Relaxed structures: Ba2PbHfO6

In Ba2PbHfO6, a fraction x of the Ba atoms was replaced by Sr. Every composition used one cell of 10 atoms with 2 of these sites, and the atoms and the lattice relaxed.

Ba2PbHfO6 (Fm-3m), relaxed in optB88-vdW (SIESTA):
{"group": "Fm-3m", "cell": {"a": 8.543}, "sites": [["Ba", "8c", 0.25, 0.25, 0.25], ["Hf", "4a", 0, 0, 0], ["O", "24e", 0, 0, 0.2427], ["Pb", "4b", 0, 0, 0.5]]}

BaSrPbHfO6 (F-43m), unstable to distortion according to a learned potential, relaxed in optB88-vdW (SIESTA):
{"group": "F-43m", "cell": {"a": 8.482}, "sites": [["Ba", "4a", 0, 0, 0], ["Hf", "4c", 0.25, 0.25, 0.25], ["O", "24g", 0.0068, 0.25, 0.25], ["Pb", "4d", 0.25, 0.25, 0.75], ["Sr", "4b", 0, 0, 0.5]]}

Sr2PbHfO6 (Fm-3m), unstable to distortion according to a learned potential, relaxed in optB88-vdW (SIESTA):
{"group": "Fm-3m", "cell": {"a": 8.418}, "sites": [["Hf", "4a", 0, 0, 0], ["O", "24e", 0, 0, 0.2437], ["Pb", "4b", 0, 0, 0.5], ["Sr", "8c", 0.25, 0.25, 0.25]]}
